Relaxed structures: LiH2N

One point defect at a time was put into a sheet of LiH2N: H vacancy; N vacancy; Li vacancy. The perfect cell has 48 atoms. Its lattice was held, and the atoms relaxed.

A sheet of LiH2N, relaxed in r2SCAN:
48
Lattice="6.7156 6.7168 0 -7.9963 3.3733 0 0 0 16.4102" pbc="T T F"
H -0.584 0.695 6.519
H -5.52 2.676 6.519
H -1.735 2.671 6.519
H 2.05 2.666 6.519
H -4.796 4.064 6.519
H -1.011 4.059 6.519
H 2.774 4.054 6.519
H -2.162 6.034 6.519
H 1.623 6.029 6.519
H 5.407 6.024 6.519
H -1.438 7.422 6.519
H 2.347 7.417 6.519
N -5.158 3.37 7.174
N -1.373 3.365 7.174
N 2.412 3.36 7.174
N -1.8 6.728 7.174
N 1.985 6.723 7.174
N 5.769 6.718 7.174
Li -7.05 3.372 8.015
Li -3.265 3.367 8.015
Li 0.519 3.362 8.015
Li -3.692 6.731 8.015
Li 0.092 6.726 8.015
Li 3.877 6.721 8.015
Li -1.16 1.683 8.395
Li -1.587 5.046 8.395
Li 2.198 5.041 8.395
Li -5.371 5.051 8.395
Li -2.013 8.41 8.395
Li 1.771 8.405 8.395
N -3.052 1.685 9.236
N 0.733 1.68 9.236
N -3.479 5.049 9.236
N 0.306 5.044 9.236
N 4.09 5.039 9.236
N -0.121 8.407 9.236
H 0.371 0.986 9.891
H -2.69 2.38 9.891
H 1.095 2.375 9.891
H -0.056 4.35 9.891
H 3.728 4.345 9.891
H -3.841 4.355 9.891
H -3.117 5.743 9.891
H 0.668 5.738 9.891
H 4.453 5.733 9.891
H -0.483 7.713 9.891
H 3.301 7.708 9.891
H 0.241 9.101 9.891

A sheet of LiH2N, relaxed in PBEsol:
48
Lattice="6.785 6.6062 0 -8.0282 3.267 0 0 0 16.4102" pbc="T T F"
H -0.618 0.717 6.506
H -5.507 2.556 6.506
H -1.7 2.568 6.506
H 2.107 2.581 6.506
H -4.839 3.996 6.506
H -1.032 4.008 6.506
H 2.775 4.02 6.506
H -2.115 5.86 6.506
H 1.692 5.872 6.506
H 5.499 5.884 6.506
H -1.447 7.299 6.506
H 2.36 7.311 6.506
N -5.173 3.276 7.164
N -1.366 3.288 7.164
N 2.441 3.3 7.164
N -1.781 6.579 7.164
N 2.026 6.591 7.164
N 5.833 6.603 7.164
Li -7.076 3.27 7.978
Li -3.27 3.282 7.978
Li 0.537 3.294 7.978
Li -3.684 6.573 7.978
Li 0.123 6.585 7.978
Li 3.93 6.597 7.978
Li -1.159 1.643 8.432
Li -5.38 4.922 8.432
Li -1.573 4.934 8.432
Li 2.234 4.946 8.432
Li -1.988 8.225 8.432
Li 1.819 8.237 8.432
N -3.062 1.637 9.246
N 0.745 1.649 9.246
N -3.477 4.928 9.246
N 0.33 4.94 9.246
N 4.137 4.952 9.246
N -0.084 8.231 9.246
H 0.411 0.929 9.904
H -2.728 2.356 9.904
H 1.078 2.368 9.904
H -3.811 4.208 9.904
H -0.004 4.22 9.904
H 3.803 4.232 9.904
H -3.143 5.647 9.904
H 0.664 5.659 9.904
H 4.471 5.671 9.904
H -0.418 7.511 9.904
H 3.389 7.523 9.904
H 0.25 8.95 9.904

A neutral H vacancy in a sheet of LiH2N, 48-atom cell, spin-polarized, relaxed in r2SCAN:
47
Lattice="6.7156 6.7168 0 -7.9963 3.3733 0 0 0 16.4102" pbc="T T F"
H 2.419 3.38 6.222
H -0.582 0.714 6.512
H -1.738 2.687 6.523
H -5.507 2.765 6.48
H -1.005 4.071 6.521
H 5.421 6.035 6.513
H -2.15 6.054 6.52
H -1.42 7.44 6.527
H 2.346 7.357 6.479
H -4.819 4.169 6.572
H 1.659 5.952 6.575
N -5.152 3.418 7.18
N -1.372 3.38 7.178
N 2.419 3.376 7.244
N -1.786 6.744 7.178
N 1.993 6.705 7.181
N 5.777 6.734 7.167
Li -7.049 3.401 8.008
Li -3.262 3.392 8.012
Li 0.513 3.364 8.014
Li 0.103 6.732 8.014
Li 3.89 6.723 8.008
Li -3.672 6.76 8.014
Li -1.161 1.689 8.393
Li -1.58 5.062 8.395
Li -1.998 8.435 8.395
Li 1.778 8.42 8.354
Li -5.367 5.043 8.455
Li 2.207 5.082 8.459
N -3.056 1.699 9.221
N -0.103 8.425 9.221
N 0.724 1.693 9.261
N -3.465 5.07 9.251
N 0.304 5.054 9.252
N 4.114 5.057 9.262
H 0.379 0.983 9.909
H -2.681 2.377 9.885
H 1.05 2.401 9.92
H 3.79 4.347 9.919
H -3.794 4.367 9.915
H -0.066 4.353 9.895
H -3.094 5.767 9.898
H 0.631 5.754 9.92
H 4.455 5.768 9.911
H -0.477 7.746 9.886
H 3.271 7.728 9.867
H 0.285 9.113 9.868

A neutral H vacancy in a sheet of LiH2N, 48-atom cell, spin-polarized, relaxed in PBEsol:
47
Lattice="6.785 6.6062 0 -8.0282 3.267 0 0 0 16.4102" pbc="T T F"
H 2.45 3.322 6.205
H -5.523 2.709 6.441
H 2.391 7.185 6.441
H -0.61 0.73 6.504
H -1.696 2.583 6.508
H -1.03 4.023 6.51
H -2.103 5.884 6.506
H 5.504 5.898 6.506
H -1.432 7.322 6.518
H -4.832 4.133 6.578
H 1.698 5.762 6.584
N -1.37 3.305 7.167
N 2.449 3.318 7.238
N -5.169 3.352 7.164
N 2.037 6.544 7.167
N -1.761 6.595 7.17
N 5.841 6.618 7.163
Li -7.076 3.314 7.982
Li -3.267 3.316 7.975
Li 0.543 3.28 7.959
Li -3.675 6.618 7.962
Li 0.135 6.58 7.98
Li 3.944 6.583 7.984
Li -1.168 1.654 8.432
Li -1.567 4.95 8.432
Li -1.965 8.247 8.436
Li 1.827 8.252 8.373
Li -5.388 4.934 8.496
Li 2.255 4.965 8.502
N -3.077 1.653 9.221
N -0.055 8.245 9.223
N 0.723 1.657 9.281
N 0.331 4.943 9.258
N -3.466 4.954 9.256
N 4.172 4.974 9.285
H 0.398 0.925 9.932
H -2.733 2.37 9.879
H 1.032 2.383 9.945
H -3.776 4.245 9.938
H -0.012 4.197 9.884
H 3.868 4.243 9.945
H 0.636 5.645 9.948
H -3.121 5.69 9.891
H 4.493 5.704 9.94
H -0.397 7.528 9.881
H 3.354 7.553 9.883
H 0.3 8.952 9.884

A neutral Li vacancy in a sheet of LiH2N, 48-atom cell, spin-polarized, relaxed in r2SCAN (doubtful: the result may have an error that comes from the set-up or the analysis):
47
Lattice="6.7156 6.7168 0 -7.9963 3.3733 0 0 0 16.4102" pbc="T T F"
H -4.815 3.585 6.256
H 5.427 6.502 6.256
H 2.817 4.059 6.436
H -2.205 6.029 6.436
H -1.712 2.639 6.539
H 2.105 2.66 6.511
H -1.076 4.076 6.497
H 1.687 6.011 6.497
H -1.493 7.428 6.511
H 2.324 7.449 6.539
H -0.063 0.434 7.03
H -6.041 2.937 7.03
N 2.437 3.407 7.124
N -1.825 6.68 7.124
N -5.126 3.353 7.198
N -1.423 3.391 7.168
N 2.034 6.697 7.168
N 5.737 6.735 7.198
Li 0.537 3.381 8.006
Li -3.692 6.731 8.045
Li 0.075 6.706 8.006
Li -3.319 3.399 8.057
Li 3.93 6.689 8.057
Li -5.431 5.051 8.343
Li -1.954 8.41 8.343
Li -1.162 1.724 8.374
Li -1.603 5.048 8.401
Li 2.215 5.04 8.401
Li 1.774 8.364 8.374
N -3.052 1.685 9.245
N 0.694 1.801 9.235
N 0.306 5.044 9.221
N -0.083 8.286 9.235
N 4.113 5.01 9.274
N -3.502 5.077 9.274
H 0.472 0.827 9.436
H 0.14 9.261 9.436
H -2.652 2.358 9.903
H 0.008 4.316 9.872
H -3.932 4.405 9.911
H 3.702 4.36 9.945
H -3.09 5.728 9.945
H 4.544 5.683 9.911
H 0.604 5.771 9.872
H 3.264 7.73 9.903
H 0.883 2.179 10.163
H -0.271 7.908 10.163

A neutral Li vacancy in a sheet of LiH2N, 48-atom cell, spin-polarized, relaxed in PBEsol (doubtful: the result may have an error that comes from the set-up or the analysis):
47
Lattice="6.785 6.6062 0 -8.0282 3.267 0 0 0 16.4102" pbc="T T F"
H -4.857 3.47 6.229
H 5.518 6.41 6.229
H 2.826 4.01 6.417
H -2.166 5.869 6.417
H -1.641 2.511 6.544
H 2.182 2.559 6.521
H -1.099 4.01 6.468
H 1.759 5.869 6.468
H -1.521 7.32 6.521
H 2.301 7.368 6.544
H -0.044 0.445 7.048
H -6.08 2.828 7.048
N 2.467 3.349 7.122
N -1.807 6.53 7.122
N -5.152 3.25 7.19
N -1.415 3.312 7.156
N 2.075 6.568 7.156
N 5.812 6.629 7.19
Li -3.328 3.306 8.006
Li 0.554 3.316 7.976
Li -3.684 6.573 8.021
Li 0.106 6.564 7.976
Li 3.988 6.573 8.006
Li -1.167 1.694 8.412
Li -5.444 4.916 8.367
Li -1.586 4.925 8.428
Li 2.247 4.954 8.428
Li -1.924 8.23 8.367
Li 1.827 8.185 8.412
N 0.707 1.758 9.238
N 0.33 4.94 9.232
N -0.047 8.121 9.238
N -3.062 1.637 9.257
N -3.503 4.947 9.279
N 4.163 4.932 9.279
H 0.47 0.771 9.419
H 0.19 9.108 9.419
H -2.703 2.343 9.917
H 0.079 4.182 9.884
H -3.913 4.252 9.921
H 4.573 5.627 9.921
H 0.581 5.697 9.884
H 3.363 7.536 9.917
H 3.766 4.259 9.952
H -3.106 5.62 9.952
H 0.893 2.119 10.184
H -0.233 7.76 10.184
